Crystal record: WZrMo2S8 (P-6m2)

This crystal was modelled from WTiMo2S8 (P-6m2; itself made from MoS2 by substitution) by replacing Ti by Zr.

Structure relaxed by r2SCAN+D3(BJ) in our DFT code. Relaxed separately: the hybrid HSE06+D3(BJ) (our DFT code) and rVV10 (our DFT code).

Computing times, on virtual CPUs of a shared Intel Xeon server
Method | k-points | One run
r2SCAN+D3(BJ) (our DFT code) | 12×12×2 | 2.1 min on 1 CPU
rVV10 (our DFT code) | 12×12×2 | 1.8 min on 1 CPU
r2SCAN (our DFT code) | 12×12×2 | 1.9 min on 2 CPUs
HSEsol+SOC (our DFT code) | 11×11×2 | 7.3 min on 16 CPUs
HSE06+D3(BJ) (our DFT code) | 11×11×2 | 70 s on 8 CPUs
One run is the wall time to compute the 12-atom cell from scratch, at fixed geometry with those k-points, plus any analysis of its bands, orbitals and charges, which differs between methods.

The formation energy's elemental references include the S8 molecule. HSE06+D3(BJ) (our DFT code): In tests on layered crystals, this functional made a layer's own lattice about 1% too small, and put the layers about 3% too close. HSE06+D3(BJ) tends to make a metal's bands too wide and its moments too large, so a GGA is often nearer to measurement. The density of states is a broadened average over interpolated bands, and can be 20% or more from the value at the Fermi level itself.

{"space_group": "P-6m2 (No. 187)", "abc_angstrom": [3.261, 3.261, 24.657], "angles": [90, 90, 120], "sites": [["S", "2i", 0.6667, 0.3333, 0.1903], ["S", "2h", 0.3333, 0.6667, 0.0669], ["S", "2i", 0.6667, 0.3333, 0.314], ["S", "2h", 0.3333, 0.6667, 0.438], ["Zr", "1e", 0.6667, 0.3333, 0], ["Mo", "2h", 0.3333, 0.6667, 0.2521], ["W", "1f", 0.6667, 0.3333, 0.5]]}

At 0 K, r2SCAN+D3(BJ) finds no imaginary vibration at the zone centre.

Property | r2SCAN+D3(BJ) | HSE06+D3(BJ) | rVV10
Formation energy (eV/atom) | −1.122 | −1.120 | −1.020
Volume per atom (Å³) | 18.92 | 17.66 | 19.54
Bulk modulus (GPa) | n/a | n/a | 54
Density of states within 0.4 eV of E_F (states/eV per atom) | 0.14 | 0.11 | 0.15

It has no band gap in r2SCAN+D3(BJ), and the states at the Fermi level are mainly Zr d and S p. It has none in HSEsol+SOC or HSE06+D3(BJ) either. The tight-binding model GFN1-xTB disagrees on the band gap, giving 0.34 eV. VdW-DF2 in the program VASP disagrees on the volume per atom, giving 21.11 Å³.